Ba4Mg3Al (P4/mmm)

This crystal was built from Ba4Mg3Zn (P4/mmm) by replacing Zn by Al.

How was it computed?
Our DFT code relaxed the cell in r2SCAN, with our DFT code's soft PAW datasets, plane waves to 500 eV, Gaussian smearing of 0.1 eV. A copy was also relaxed with the hybrid HSE06 (our DFT code), PBEsol (our DFT code) and the machine-learned potential PET-OMAD-S.

Computing times, on virtual CPUs of a shared AMD EPYC server
Method | k-points | One run
r2SCAN (our DFT code) | 9×9×2 | 39 s on 1 CPU
PBEsol (our DFT code) | 9×9×2 | 26 s on 1 CPU
r2SCAN+SOC (our DFT code) | 9×9×2 | 45 s on 2 CPUs
rMS-RPBEl (VASP) | 9×9×2 | not given
HSE06 (our DFT code) | 7×7×2 | 42 s on 4 CPUs
PET-OMAD-S | n/a | under 1 s on 1 CPU
One run is the wall time to compute the 8-atom cell from scratch, at fixed geometry with those k-points, plus any analysis of its bands, orbitals and charges, which differs between methods.

A machine-learned potential finds that this structure, once disturbed, distorts and gains at least 7 meV per atom. HSE06 tends to make a metal's bands too wide and its moments too large, so a GGA is often nearer to measurement. The density of states is a broadened average over interpolated bands, and can be 20% or more from the value at the Fermi level itself.

Where are the atoms?
The crystal is tetragonal (P4/mmm). Its primitive cell in fractional coordinates:
a, b, c = 4.285, 4.285, 17.539 Å; α, β, γ = 90°, 90°, 90°
Mg 0.5 0.5 0
Mg 0.5 0.5 0.2567
Mg 0.5 0.5 0.7433
Al 0.5 0.5 0.5
Ba 0 0 0.1288
Ba 0 0 0.8712
Ba 0 0 0.3882
Ba 0 0 0.6118

What does the calculation predict?
Property | r2SCAN | HSE06 | PBEsol | PET-OMAD-S
Formation energy (eV/atom) | −0.058 | −0.058 | −0.069 | −0.041
Volume per atom (Å³) | 40.25 | 40.37 | 37.49 | 37.67
Bulk modulus (GPa) | 18 | 18 | 20 | 18
Density of states at E_F (states/eV per atom) | 0.81 | 0.81 | 0.81 | n/a
Shear modulus (GPa) | 12 | n/a | 13 | 10
Debye temperature from elasticity (K) | 185 | n/a | 185 | 163

It has no band gap in r2SCAN, and the states at the Fermi level are mainly Ba d, Mg p and Al p. It has none in HSE06 either.

What is known of its stability?
At 0 K, PBEsol finds no imaginary vibration at the zone centre, though PET-OMAD-S finds it unstable, with imaginary vibration in a supercell of 32 atoms (down to 28i cm⁻¹).